Relaxed structures from a DFT study of interstitial Al in HfSiO4 (I41/amd)

They can include metastable forms and reference structures, such as a clean host or a free molecule. Learned potentials proposed many of the starting structures, and made any amorphous part.

A periodic cell (AlHf16O64Si16, charge -1), relaxed in HSE06:
97
Lattice="6.5812 -6.5812 5.9708 6.5812 6.5812 5.9708 -6.5812 -6.5812 5.9708" pbc="T T T"
O 1.235 -1.679 2.688
O -1.18 -1.633 2.679
Si 0.022 -1.679 3.764
Hf 3.154 1.603 3.776
O 3.329 -2.877 4.173
O 3.306 -0.456 4.173
O -0.008 -2.892 4.83
O 0.036 -0.461 4.844
Hf 0.001 -5.019 5.157
Si 3.321 -1.67 5.242
O -2.073 -5.32 5.416
O -4.413 -4.898 5.637
O 4.545 1.619 5.632
O 4.545 -4.958 5.678
O 2.098 -4.918 5.652
O 2.101 1.651 5.679
O 2.099 -1.66 6.309
O 4.531 -1.665 6.313
Si -3.15 -4.96 6.722
Si 3.31 -4.952 6.728
Hf 6.626 -1.648 6.728
Hf 0.034 -1.546 6.74
Si 3.348 1.636 6.723
Hf 6.622 4.958 6.747
O 0.087 -6.238 6.984
O 6.632 0.434 7.119
O 6.636 2.866 7.123
O 6.624 -6.145 7.169
O -0.047 -3.697 7.166
O 6.588 -3.733 7.168
O -3.323 -6.221 7.793
O 3.263 -6.163 7.803
Si -1.744 -3.656 7.766
O 3.277 -3.746 7.81
O 3.325 0.412 7.784
O 3.353 2.851 7.79
O -3.837 -3.846 8.01
Hf -3.26 -8.231 8.223
Hf 3.317 -8.243 8.231
Al 0.189 -5.112 8.22
Si 6.576 -4.947 8.245
Hf 3.307 -1.678 8.214
Si 6.647 1.645 8.19
O -1.184 -8.214 8.624
O 1.239 -8.224 8.649
O 1.238 -1.694 8.628
O 5.374 -1.679 8.624
O 7.791 -1.663 8.595
O -1.116 -1.177 8.713
O -1.321 -4.755 9.118
O 5.419 1.647 9.222
O 5.343 -4.941 9.289
O 7.84 1.644 9.28
O 7.696 -5.081 9.409
O 1.275 -4.956 9.479
Si 0.017 -8.211 9.709
Si 6.605 -1.698 9.671
Si 0.058 -1.542 9.735
Hf 3.335 1.592 9.703
Hf 9.925 1.625 9.733
Hf 3.307 -4.956 9.756
O 3.372 -9.455 10.141
O 3.289 -7.029 10.108
O 3.329 -2.9 10.143
O 3.208 -0.515 10.067
O 9.944 -2.875 10.187
O 9.855 -0.435 10.182
O -0.032 -6.968 10.748
O 6.645 -0.483 10.713
O 0.038 -9.408 10.805
O 6.608 -2.898 10.764
O -0.034 -2.807 10.762
O 0.174 -0.396 10.873
Hf 0.091 -11.492 11.242
Si 3.323 -8.224 11.199
Hf 6.58 -4.952 11.233
Hf 0.059 -4.89 11.234
Si 3.302 -1.674 11.197
Si 9.911 -1.654 11.237
O 4.528 -4.97 11.644
O 2.112 -4.935 11.71
O 4.559 -8.077 12.226
O 4.532 -1.658 12.246
O 2.112 -8.234 12.264
O 2.109 -1.711 12.294
O 8.697 -1.704 12.303
O 11.127 -1.606 12.306
Hf 6.608 -1.665 12.648
Si 3.34 -4.949 12.749
O 6.679 -6.094 13.103
O 6.588 -3.714 13.129
O 3.344 -6.138 13.829
O 3.368 -3.723 13.8
Hf 3.35 -8.256 14.245
Si 6.618 -4.91 14.217
O 5.425 -4.906 15.308
O 7.834 -4.917 15.276

A periodic cell (AlHf16O64Si16, charge -2, net moment 1 μB), relaxed in HSE06:
97
Lattice="6.5812 -6.5812 5.9708 6.5812 6.5812 5.9708 -6.5812 -6.5812 5.9708" pbc="T T T"
O 1.23 -1.679 2.705
O -1.188 -1.628 2.685
Si 0.01 -1.686 3.778
Hf 3.175 1.614 3.761
O 3.306 -2.874 4.174
O 3.307 -0.451 4.177
O -0.033 -2.889 4.866
O 0.025 -0.468 4.852
Hf 0.019 -5.027 5.193
Si 3.299 -1.669 5.247
O -2.079 -5.305 5.424
O -4.404 -4.86 5.649
O 2.126 -4.925 5.626
O 4.543 1.628 5.639
O 4.559 -4.952 5.681
O 2.1 1.648 5.669
O 2.076 -1.668 6.317
O 4.504 -1.665 6.322
Si -3.124 -4.917 6.743
Si 3.314 -4.947 6.725
Hf 6.622 -1.624 6.703
Si 3.343 1.632 6.723
Hf -0.004 -1.622 6.777
Hf 6.619 4.993 6.754
O 0.096 -6.303 6.876
O 6.634 2.895 7.139
O 6.627 -6.13 7.171
O 0.066 -3.877 7.174
O 6.587 -3.716 7.151
O 6.632 0.458 7.166
O -3.319 -6.198 7.802
O 3.223 -6.16 7.799
Si -1.547 -3.739 7.756
O 3.297 -3.741 7.807
O 3.316 0.41 7.785
O 3.363 2.849 7.785
O -3.796 -3.801 7.982
Hf 3.3 -8.251 8.219
Hf -3.255 -8.228 8.222
Si 6.573 -4.928 8.235
Hf 3.294 -1.679 8.212
Si 6.643 1.675 8.215
Al 0.165 -5.512 8.374
O 1.267 -8.353 8.603
O -1.216 -8.298 8.599
O 1.203 -1.704 8.637
O 5.367 -1.694 8.607
O 7.816 -1.672 8.585
O -1.312 -4.761 9.165
O 5.411 1.679 9.238
O 5.337 -4.942 9.279
O 7.845 1.68 9.294
O 7.707 -5.052 9.392
O 1.271 -4.844 9.498
Si 0.028 -8.025 9.644
Si 6.611 -1.71 9.639
Hf 3.338 1.607 9.715
Hf 9.926 1.627 9.732
Hf 3.28 -4.941 9.754
Si 0.035 -1.505 9.755
O 3.39 -9.447 10.141
O 3.243 -7.021 10.099
O 3.323 -2.89 10.141
O 3.193 -0.502 10.064
O 9.981 -2.871 10.165
O 9.841 -0.433 10.167
O 6.604 -2.914 10.739
O 6.633 -0.488 10.661
O 0.04 -9.319 10.756
O -0.062 -2.759 10.795
O -0.025 -6.951 10.905
O 0.188 -0.347 10.876
Hf 0.101 -11.407 11.218
Si 3.309 -8.214 11.192
Hf 6.573 -4.982 11.225
Si 3.29 -1.661 11.193
Si 9.917 -1.65 11.218
Hf 0.058 -4.848 11.258
O 4.521 -4.979 11.64
O 2.107 -4.927 11.724
O 4.535 -8.045 12.23
O 4.526 -1.66 12.229
O 2.116 -8.237 12.27
O 2.103 -1.697 12.298
O 8.695 -1.733 12.267
O 11.122 -1.58 12.303
Hf 6.602 -1.717 12.609
Si 3.339 -4.955 12.755
O 6.676 -6.137 13.11
O 6.577 -3.763 13.091
O 3.332 -6.147 13.832
O 3.363 -3.725 13.799
Hf 3.383 -8.284 14.213
Si 6.616 -4.934 14.207
O 5.423 -7.702 14.732
O 5.425 -4.891 15.301
O 7.837 -4.909 15.264

A periodic cell (AlHf16O64Si16, charge -3), relaxed in HSE06:
97
Lattice="6.5812 -6.5812 5.9708 6.5812 6.5812 5.9708 -6.5812 -6.5812 5.9708" pbc="T T T"
O -1.189 -1.597 2.665
O 1.239 -1.637 2.677
Si 0.019 -1.646 3.742
Hf 3.171 1.604 3.752
O 3.289 -2.886 4.175
O 3.335 -0.459 4.176
O 0.002 -2.857 4.801
O 0.02 -0.441 4.835
Hf 0.014 -4.972 5.214
Si 3.317 -1.679 5.242
O -2.085 -5.271 5.431
O -4.403 -4.859 5.649
O 2.128 -4.931 5.623
O 4.538 1.628 5.638
O 4.556 -4.954 5.684
O 2.099 1.639 5.666
O 4.499 -1.7 6.341
O 2.087 -1.647 6.303
Si 3.306 -4.955 6.726
Hf 0.022 -1.598 6.734
Hf 6.63 -1.617 6.716
Si 3.342 1.622 6.719
Hf 6.621 5.013 6.734
Si -3.12 -4.901 6.766
O 0.067 -6.211 6.889
O 0.022 -3.706 7.075
O 6.634 2.912 7.142
O 6.626 -6.119 7.167
O 6.572 -3.709 7.155
O 6.64 0.475 7.212
O -3.305 -6.21 7.803
O 3.209 -6.169 7.802
Si -1.495 -3.762 7.799
O 3.283 -3.748 7.807
O 3.322 0.403 7.783
O 3.385 2.836 7.776
Hf 3.278 -8.275 8.214
Hf -3.229 -8.247 8.214
Si 6.564 -4.922 8.236
Hf 3.301 -1.683 8.212
Si 6.645 1.702 8.234
O 1.299 -8.555 8.585
O -1.238 -8.446 8.604
Al 0.141 -5.828 8.553
O 1.222 -1.676 8.632
O 5.369 -1.674 8.628
O 7.823 -1.669 8.608
O -1.285 -4.812 9.182
O 5.321 -4.932 9.273
O 5.41 1.706 9.252
O 7.852 1.703 9.303
O 7.693 -5.051 9.4
O 1.238 -4.837 9.478
Si 0.052 -7.941 9.597
Hf 3.245 -4.948 9.745
Si 6.617 -1.678 9.659
Si 0.042 -1.493 9.74
Hf 3.338 1.609 9.721
Hf 9.926 1.618 9.726
O 3.413 -9.458 10.141
O 3.222 -7.034 10.104
O 3.323 -2.894 10.14
O 3.21 -0.499 10.065
O 9.965 -2.887 10.173
O 9.862 -0.44 10.161
O 6.64 -0.456 10.683
O 0.066 -9.294 10.765
O 6.601 -2.887 10.754
O -0.062 -2.747 10.783
O 0.181 -0.331 10.863
O -0.075 -6.962 11.018
Hf 0.106 -11.357 11.208
Si 3.314 -8.232 11.193
Hf 6.559 -4.955 11.225
Si 3.297 -1.662 11.188
Si 9.916 -1.652 11.212
Hf 0.049 -4.853 11.275
O 4.506 -4.992 11.63
O 2.099 -4.943 11.714
O 4.554 -8.104 12.224
O 4.533 -1.653 12.224
O 2.137 -8.252 12.287
O 2.106 -1.7 12.282
O 8.689 -1.709 12.254
O 11.119 -1.591 12.295
Hf 6.606 -1.681 12.648
Si 3.329 -4.975 12.749
O 6.677 -6.11 13.104
O 6.559 -3.755 13.058
O 3.341 -6.165 13.824
O 3.335 -3.742 13.786
O 2.729 -10.411 13.947
Hf 3.403 -8.333 14.209
Si 6.615 -4.904 14.198
O 5.436 -7.703 14.705
O 5.426 -4.874 15.295
O 7.84 -4.899 15.252

A periodic cell (AlHf16O64Si16, charge +3), relaxed in DD-RSH-CAM:
97
Lattice="6.5812 -6.5812 5.9708 6.5812 6.5812 5.9708 -6.5812 -6.5812 5.9708" pbc="T T T"
Al 1.643 0.157 1.498
O -1.172 -1.688 2.631
O 1.257 -1.344 2.611
Si 0.024 -1.57 3.717
Hf 3.371 1.667 3.77
O 3.35 -0.457 4.146
O 3.312 -2.867 4.178
O 0.097 -2.812 4.743
O -0.015 -0.386 4.81
Hf 0.025 -4.919 5.2
Si 3.305 -1.639 5.253
O 4.469 -4.96 5.646
O -2.108 -4.879 5.559
O 2.073 1.639 5.568
O 4.497 1.669 5.635
O 2.077 -4.945 5.662
O -4.612 -5.157 6.067
O 2.09 -1.634 6.308
O 4.505 -1.644 6.322
Hf 6.384 4.785 6.624
Si -3.156 -4.866 6.735
Si 3.276 -4.933 6.745
Hf 0.006 -1.644 6.717
Hf 6.577 -1.637 6.737
Si 3.262 1.649 6.678
O -0.038 -6.137 7.121
O -0.009 -3.732 7.11
O 6.425 -3.726 7.107
O 6.585 0.432 7.125
O 6.637 2.837 7.131
O 6.474 -6.176 7.155
O -3.188 -6.177 7.782
O 3.324 -6.137 7.817
O -3.139 -3.726 7.832
O 3.295 -3.732 7.829
O 3.273 0.453 7.763
O 3.263 2.852 7.76
Hf 3.272 -8.213 8.235
Si 0.01 -4.933 8.194
Si 6.443 -4.866 8.204
Hf 3.28 -1.645 8.22
Si 6.607 1.622 8.202
Hf -3.096 -8.379 8.317
O 1.237 -8.205 8.629
O 7.769 -1.678 8.623
O -1.218 -1.644 8.617
O 1.196 -1.635 8.63
O -1.137 -8.263 8.652
O 5.354 -1.657 8.655
O 7.898 -5.157 8.872
O 5.39 1.659 9.249
O -1.184 -4.959 9.292
O 1.21 -4.944 9.276
O 7.794 1.622 9.293
O 5.395 -4.878 9.38
Hf 3.349 1.653 9.587
Si 0.071 -8.239 9.729
Hf 3.262 -4.92 9.74
Si 6.571 -1.659 9.712
Si -0.019 -1.639 9.686
Hf 9.852 1.599 9.73
O 3.252 -9.46 10.127
O 3.306 -7.03 10.124
O 9.819 -2.865 10.12
O 9.844 -0.453 10.12
O 3.302 -0.386 10.128
O 3.189 -2.812 10.195
O 0.049 -9.446 10.789
O 0.023 -7.034 10.789
O -0.027 -2.867 10.762
O 6.615 -2.878 10.783
O -0.064 -0.457 10.792
O 6.562 -0.449 10.786
Hf -0.086 -11.493 11.169
Si 3.296 -8.24 11.197
Hf 0.016 -4.984 11.178
Si 9.796 -1.657 11.181
Si 3.263 -1.57 11.22
Hf 6.517 -4.929 11.323
O 2.073 -4.959 11.617
O 4.477 -4.923 11.661
O 2.098 -8.259 12.286
O 4.515 -8.239 12.253
O 4.457 -1.687 12.308
O 11.004 -1.682 12.258
O 8.63 -1.624 12.28
O 2.03 -1.343 12.327
Si 3.26 -4.96 12.707
Hf 6.594 -1.632 12.678
O 6.595 -6.129 13.146
O 6.604 -3.729 13.149
O 3.282 -6.149 13.785
O 3.23 -3.744 13.778
Hf 3.29 -8.217 14.169
Si 6.605 -4.932 14.231
O 5.371 -4.913 15.274
O 7.794 -4.943 15.341

A periodic cell (AlHf16O64Si16, charge +2, net moment 1 μB), relaxed in DD-RSH-CAM:
97
Lattice="6.5812 -6.5812 5.9708 6.5812 6.5812 5.9708 -6.5812 -6.5812 5.9708" pbc="T T T"
O 1.201 -1.696 2.63
O -1.242 -1.306 2.652
Si 0.013 -1.567 3.712
Hf 3.306 1.647 3.757
O 3.29 -0.459 4.146
O 3.341 -2.893 4.156
O -0.07 -2.821 4.733
O 0.046 -0.405 4.835
Hf -0.009 -4.958 5.185
Si 3.302 -1.669 5.214
O -4.435 -4.961 5.636
O 2.121 -4.919 5.564
O 4.521 1.613 5.637
O -2.057 -4.949 5.666
O 2.127 1.64 5.713
O 4.627 -5.123 6.054
O 2.089 -1.661 6.27
O 4.5 -1.676 6.301
Hf 6.778 4.844 6.574
Si -3.266 -4.945 6.746
Si 3.185 -4.88 6.731
Hf 0.011 -1.678 6.695
Hf 6.601 -1.618 6.687
Si 3.351 1.62 6.743
O 6.695 -6.301 6.991
O 6.742 -3.724 7.044
O 0.05 -6.149 7.114
O 0.024 -3.755 7.092
O 6.601 0.444 7.107
O 6.527 2.846 7.131
Al 5.089 -6.314 7.577
O 3.269 -6.167 7.798
O -3.289 -6.148 7.816
O -3.299 -3.74 7.825
O 3.146 -3.727 7.818
O 3.32 0.431 7.816
O 3.374 2.836 7.806
Hf -3.268 -8.219 8.222
Si -0.004 -4.946 8.186
Hf 3.304 -1.634 8.188
Si 6.572 1.633 8.193
Hf 3.161 -8.352 8.275
O 1.176 -8.257 8.646
O -1.215 -8.223 8.63
Si 6.617 -4.16 8.569
O -1.184 -1.694 8.593
O 1.235 -1.703 8.579
O 5.387 -1.605 8.612
O 7.83 -1.64 8.649
O 5.28 -5.073 8.916
O 7.79 1.648 9.243
O 1.196 -4.97 9.279
O -1.202 -4.949 9.266
O 5.387 1.614 9.289
O 7.773 -4.881 9.416
Si 0.033 -1.692 9.639
Hf 9.841 1.636 9.602
Si -0.036 -8.261 9.718
Hf 3.215 -4.911 9.743
Si 6.595 -1.728 9.704
Hf 3.319 1.605 9.738
O 3.304 -9.438 10.128
O 3.244 -7.024 10.119
O 3.386 -2.864 10.112
O 3.32 -0.457 10.115
O 9.899 -0.408 10.123
O 9.962 -2.83 10.186
O 0.036 -2.896 10.731
O 0.086 -0.492 10.691
O -0.015 -9.457 10.782
O -0.002 -7.041 10.774
O 6.611 -0.48 10.766
O 6.57 -2.865 10.899
Hf 0.105 -11.576 11.244
Si 3.295 -8.219 11.205
Hf -0.006 -4.975 11.177
Si 3.388 -1.657 11.177
Si 9.92 -1.591 11.223
Hf 6.673 -4.967 11.387
O 4.526 -4.952 11.552
O 2.101 -4.907 11.607
O 2.182 -1.709 12.243
O 2.097 -8.224 12.278
O 4.505 -8.22 12.264
O 8.715 -1.673 12.305
O 4.545 -1.62 12.285
O 11.129 -1.418 12.332
Si 3.334 -4.937 12.654
Hf 6.589 -1.641 12.693
O 6.584 -6.158 13.179
O 6.577 -3.759 13.193
O 3.322 -6.138 13.734
O 3.341 -3.741 13.739
Hf 3.315 -8.235 14.185
Si 6.575 -4.96 14.274
O 7.818 -4.942 15.292
O 5.377 -4.969 15.364

A periodic cell (AlHf16O64Si16, charge +1), relaxed in DD-RSH-CAM:
97
Lattice="6.5812 -6.5812 5.9708 6.5812 6.5812 5.9708 -6.5812 -6.5812 5.9708" pbc="T T T"
O -1.195 -1.651 2.629
O 1.205 -1.645 2.686
Si -0.012 -1.629 3.722
Hf 3.299 1.696 3.7
O 3.285 -2.819 4.222
O 3.294 -0.411 4.173
O -0.012 -2.83 4.805
O 0.011 -0.44 4.791
Hf 0.135 -4.811 5.194
Si 3.292 -1.606 5.27
O -4.468 -4.907 5.584
O 2.114 -4.947 5.627
O 4.529 -4.934 5.629
O 2.075 1.697 5.576
O 4.503 1.693 5.579
O -2.056 -5.198 5.692
O 2.072 -1.619 6.314
O 4.504 -1.61 6.321
Si 3.286 1.682 6.626
Si -3.347 -4.931 6.725
Si 3.331 -4.919 6.696
Hf 0.007 -1.624 6.729
Hf 6.585 -1.649 6.686
Hf 6.614 4.922 6.701
O 0.007 -6.187 7.065
O 6.61 -6.152 7.107
O 0.009 -3.757 7.093
O 6.617 -3.733 7.102
O 6.526 0.418 7.144
O 6.622 2.835 7.119
O -3.258 -3.7 7.734
O 3.265 0.488 7.689
O 3.267 2.895 7.709
O -3.327 -6.147 7.781
O 3.316 -6.144 7.753
O 3.296 -3.726 7.759
Hf 3.339 -8.205 8.178
Si -0.001 -4.982 8.16
Si 6.6 -4.939 8.171
Hf 3.286 -1.618 8.222
Si 6.571 1.636 8.198
Hf -3.327 -8.207 8.353
O 1.225 -8.281 8.618
O -1.187 -8.235 8.6
O 5.389 -1.738 8.608
O -1.189 -1.643 8.616
O 1.209 -1.63 8.609
O 7.813 -1.601 8.624
O -1.204 -4.966 9.228
O 1.211 -4.987 9.216
O 5.387 -4.937 9.233
O 7.799 -4.929 9.244
O 7.773 1.626 9.295
O 5.372 1.695 9.29
Hf 3.212 1.722 9.522
Si 6.599 -1.719 9.648
Si 0.001 -8.252 9.694
Hf 3.292 -4.999 9.65
Si 0.021 -1.657 9.696
Hf 9.91 1.65 9.667
O 3.424 -0.292 9.939
O 3.305 -7.065 10.037
O 3.247 -2.852 10.011
O 3.347 -9.447 10.116
O 9.882 -2.826 10.074
O 9.89 -0.425 10.079
O 6.325 -0.441 10.7
O -0.003 -9.454 10.758
O -0.019 -7.048 10.755
O 0.053 -2.874 10.757
O 6.641 -2.843 10.787
O 0.026 -0.459 10.775
Hf 6.559 -4.976 11.141
Si 9.9 -1.632 11.149
Al 4.603 -0.293 11.121
Hf 0.01 -11.536 11.182
Si 3.303 -8.217 11.17
Hf 0.031 -4.974 11.159
O 4.543 -5.114 11.546
O 2.042 -5.164 11.55
Si 3.191 -2.669 11.611
O 2.092 -8.211 12.234
O 4.509 -8.201 12.244
O 4.514 -1.654 12.178
O 8.674 -1.599 12.218
O 11.091 -1.644 12.237
O 2.103 -1.701 12.341
Si 3.291 -4.723 12.588
Hf 6.688 -1.745 12.759
O 6.605 -6.158 13.082
O 6.53 -3.759 13.093
O 3.297 -6.033 13.709
O 3.349 -3.713 13.966
Hf 3.315 -8.109 14.116
Si 6.553 -4.972 14.156
O 7.772 -4.92 15.203
O 5.396 -4.991 15.265

A periodic cell (AlHf16O64Si16, net moment 1 μB), relaxed in DD-RSH-CAM:
97
Lattice="6.5812 -6.5812 5.9708 6.5812 6.5812 5.9708 -6.5812 -6.5812 5.9708" pbc="T T T"
O 1.205 -1.694 2.626
O -1.244 -1.329 2.643
Si 0.01 -1.575 3.714
Hf 3.264 1.655 3.749
O 3.289 -0.46 4.133
O 3.325 -2.892 4.158
O -0.076 -2.847 4.713
O 0.053 -0.426 4.841
Hf -0.02 -5.039 5.155
Si 3.293 -1.661 5.207
O -4.439 -4.939 5.649
O 2.102 -4.921 5.556
O -2.065 -4.955 5.655
O 4.578 1.617 5.656
O 2.217 1.652 5.667
O 4.584 -5.144 6.009
O 4.495 -1.668 6.28
O 2.088 -1.644 6.265
Hf 6.791 4.832 6.559
Si -3.263 -4.94 6.748
Si 3.162 -4.886 6.729
Hf 0 -1.667 6.681
Hf 6.599 -1.642 6.735
Si 3.392 1.635 6.736
O 6.69 -6.338 6.954
O 0.057 -6.14 7.107
O 0.022 -3.752 7.083
O 6.673 -3.741 7.109
O 6.625 0.453 7.084
O 6.54 2.85 7.14
Al 5.073 -6.341 7.503
O -3.28 -6.157 7.796
O 3.226 -6.184 7.768
O -3.279 -3.732 7.818
O 3.129 -3.713 7.791
O 3.3 0.452 7.813
O 3.388 2.851 7.802
Hf -3.265 -8.221 8.215
Si 0.006 -4.934 8.182
Hf 3.328 -1.618 8.176
Si 6.576 1.619 8.184
Hf 3.168 -8.336 8.29
O -1.2 -1.727 8.603
O 1.24 -1.716 8.573
O 7.843 -1.561 8.629
O 5.355 -1.448 8.577
O 1.18 -8.255 8.672
O -1.227 -8.215 8.666
Si 6.509 -4.067 8.738
O 5.183 -5.113 8.767
O 7.79 1.631 9.239
O -1.192 -4.954 9.261
O 1.215 -4.97 9.268
O 5.377 1.608 9.265
O 7.807 -4.876 9.364
Si 0.034 -1.697 9.624
Hf 9.846 1.632 9.611
Si -0.037 -8.268 9.737
Hf 3.27 -4.911 9.738
Si 6.572 -1.923 9.661
Hf 3.309 1.605 9.736
O 3.299 -9.443 10.133
O 3.244 -7.029 10.117
O 3.418 -2.848 10.092
O 3.298 -0.442 10.131
O 9.895 -0.402 10.129
O 9.958 -2.818 10.195
O 0.048 -2.9 10.723
O 0.093 -0.496 10.671
O 6.563 -0.527 10.732
O -0.014 -9.465 10.799
O 0.007 -7.048 10.783
O 6.792 -2.804 11.081
Si 3.292 -8.222 11.206
Hf 0.018 -4.988 11.166
Si 3.405 -1.654 11.172
Si 9.921 -1.581 11.228
Hf 0.1 -11.559 11.288
Hf 6.726 -4.905 11.389
O 4.501 -4.942 11.54
O 2.098 -4.899 11.611
O 2.193 -1.726 12.231
O 2.093 -8.231 12.268
O 4.497 -8.223 12.261
O 4.549 -1.632 12.293
O 8.758 -1.635 12.349
O 11.152 -1.396 12.314
Si 3.336 -4.933 12.651
Hf 6.608 -1.639 12.703
O 6.517 -6.209 13.252
O 6.546 -3.745 13.283
O 3.329 -6.132 13.737
O 3.335 -3.741 13.748
Hf 3.286 -8.227 14.182
Si 6.556 -4.984 14.297
O 7.814 -4.951 15.31
O 5.367 -4.97 15.406

A periodic cell (AlHf16O64Si16, charge -1), relaxed in DD-RSH-CAM:
97
Lattice="6.5812 -6.5812 5.9708 6.5812 6.5812 5.9708 -6.5812 -6.5812 5.9708" pbc="T T T"
O 1.228 -1.675 2.687
O -1.173 -1.635 2.681
Si 0.023 -1.678 3.764
Hf 3.147 1.602 3.781
O 3.328 -2.871 4.175
O 3.302 -0.463 4.175
O 0 -2.885 4.826
O 0.037 -0.464 4.841
Hf -0.002 -5.02 5.149
Si 3.32 -1.669 5.243
O -2.08 -5.31 5.406
O -4.407 -4.904 5.642
O 4.541 1.621 5.636
O 4.536 -4.955 5.679
O 2.103 -4.919 5.655
O 2.106 1.647 5.682
O 2.106 -1.657 6.308
O 4.525 -1.665 6.31
Si -3.148 -4.965 6.719
Si 3.309 -4.951 6.728
Hf 6.63 -1.651 6.73
Hf 0.034 -1.541 6.739
Si 3.348 1.637 6.723
Hf 6.622 4.957 6.748
O 0.087 -6.227 6.984
O 6.636 0.44 7.12
O 6.64 2.857 7.125
O 6.618 -6.141 7.171
O -0.07 -3.695 7.173
O 6.588 -3.743 7.167
O -3.32 -6.221 7.785
O 3.265 -6.154 7.802
O 3.274 -3.751 7.807
Si -1.754 -3.665 7.765
O 3.326 0.421 7.784
O 3.349 2.845 7.788
O -3.823 -3.866 8.02
Hf -3.26 -8.232 8.224
Hf 3.316 -8.241 8.231
Al 0.184 -5.103 8.219
Si 6.571 -4.948 8.244
Hf 3.31 -1.677 8.213
Si 6.649 1.643 8.19
O -1.178 -8.212 8.629
O 1.241 -1.685 8.632
O 5.382 -1.682 8.624
O 7.783 -1.671 8.597
O 1.232 -8.22 8.65
O -1.102 -1.199 8.713
O -1.324 -4.744 9.106
O 5.428 1.645 9.217
O 5.346 -4.94 9.288
O 7.834 1.639 9.278
O 7.685 -5.071 9.406
O 1.265 -4.962 9.479
Si 0.018 -8.21 9.71
Si 6.604 -1.699 9.671
Si 0.065 -1.543 9.735
Hf 3.335 1.593 9.701
Hf 9.925 1.623 9.733
Hf 3.304 -4.956 9.756
O 3.366 -9.444 10.139
O 3.291 -7.034 10.11
O 3.327 -2.896 10.145
O 3.219 -0.523 10.07
O 9.935 -2.868 10.192
O 9.865 -0.441 10.185
O 6.639 -0.489 10.711
O 0.039 -9.402 10.803
O -0.029 -6.976 10.75
O 6.606 -2.89 10.764
O -0.022 -2.8 10.762
O 0.168 -0.403 10.871
Hf 0.089 -11.494 11.243
Si 3.325 -8.222 11.198
Hf 0.064 -4.894 11.242
Hf 6.576 -4.948 11.234
Si 3.304 -1.676 11.197
Si 9.911 -1.653 11.237
O 4.523 -4.965 11.646
O 2.122 -4.936 11.71
O 4.557 -8.079 12.218
O 4.527 -1.662 12.245
O 2.121 -8.236 12.263
O 2.116 -1.707 12.29
O 8.703 -1.695 12.303
O 11.12 -1.612 12.306
Hf 6.609 -1.661 12.65
Si 3.341 -4.948 12.75
O 6.671 -6.085 13.106
O 6.591 -3.718 13.133
O 3.351 -6.13 13.828
O 3.364 -3.729 13.798
Hf 3.351 -8.257 14.247
Si 6.617 -4.908 14.218
O 5.43 -4.907 15.306
O 7.827 -4.921 15.275

A periodic cell (AlHf16O64Si16, charge -2, net moment 1 μB), relaxed in DD-RSH-CAM:
97
Lattice="6.5812 -6.5812 5.9708 6.5812 6.5812 5.9708 -6.5812 -6.5812 5.9708" pbc="T T T"
O 1.221 -1.677 2.703
O -1.18 -1.632 2.688
Si 0.012 -1.683 3.776
Hf 3.161 1.616 3.763
O 3.305 -2.866 4.177
O 3.303 -0.458 4.179
O 0.025 -0.472 4.848
O -0.025 -2.879 4.859
Hf 0.017 -5.034 5.187
Si 3.299 -1.668 5.246
O -2.089 -5.292 5.414
O 2.132 -4.925 5.63
O 4.539 1.63 5.642
O -4.398 -4.865 5.65
O 4.549 -4.947 5.682
O 2.11 1.645 5.672
O 2.085 -1.664 6.316
O 4.496 -1.664 6.319
Si -3.126 -4.925 6.741
Si 3.312 -4.945 6.725
Hf 6.624 -1.629 6.703
Si 3.345 1.634 6.722
Hf -0.003 -1.608 6.776
Hf 6.619 4.99 6.752
O 0.093 -6.29 6.879
O 6.638 2.883 7.142
O 6.62 -6.127 7.175
O 0.04 -3.876 7.173
O 6.586 -3.73 7.15
O 6.636 0.464 7.166
O -3.319 -6.198 7.798
O 3.229 -6.15 7.797
Si -1.558 -3.74 7.756
O 3.294 -3.746 7.804
O 3.32 0.42 7.783
O 3.358 2.842 7.783
O -3.79 -3.82 7.988
Hf -3.254 -8.231 8.223
Hf 3.299 -8.25 8.215
Si 6.568 -4.932 8.236
Hf 3.298 -1.677 8.21
Si 6.645 1.671 8.215
Al 0.156 -5.502 8.374
O -1.211 -8.295 8.603
O 1.259 -8.339 8.608
O 1.203 -1.694 8.64
O 5.377 -1.695 8.608
O 7.805 -1.68 8.586
O -1.319 -4.75 9.154
O 5.42 1.677 9.234
O 5.343 -4.941 9.28
O 7.838 1.673 9.292
O 7.694 -5.045 9.39
O 1.264 -4.859 9.501
Si 0.025 -8.031 9.646
Si 6.61 -1.71 9.641
Hf 3.337 1.605 9.713
Hf 9.926 1.625 9.734
Hf 3.28 -4.938 9.754
Si 0.044 -1.507 9.758
O 3.383 -9.436 10.139
O 3.247 -7.025 10.098
O 3.32 -2.883 10.143
O 3.205 -0.512 10.066
O 9.969 -2.863 10.172
O 9.851 -0.439 10.171
O 6.602 -2.904 10.741
O 6.63 -0.496 10.66
O 0.04 -9.315 10.756
O -0.047 -2.755 10.795
O -0.019 -6.966 10.906
O 0.182 -0.355 10.876
Hf 0.099 -11.414 11.219
Si 3.309 -8.21 11.188
Hf 6.576 -4.977 11.226
Si 3.293 -1.663 11.193
Si 9.916 -1.648 11.22
Hf 0.068 -4.856 11.267
O 4.517 -4.974 11.642
O 2.12 -4.927 11.726
O 4.53 -8.045 12.218
O 4.52 -1.663 12.228
O 2.126 -8.239 12.267
O 2.112 -1.694 12.295
O 8.701 -1.723 12.267
O 11.115 -1.588 12.302
Hf 6.604 -1.711 12.61
Si 3.343 -4.954 12.754
O 6.668 -6.124 13.112
O 6.583 -3.766 13.093
O 3.341 -6.138 13.829
O 3.362 -3.734 13.798
Hf 3.392 -8.291 14.216
Si 6.616 -4.929 14.207
O 5.439 -7.72 14.737
O 5.433 -4.892 15.299
O 7.829 -4.911 15.263
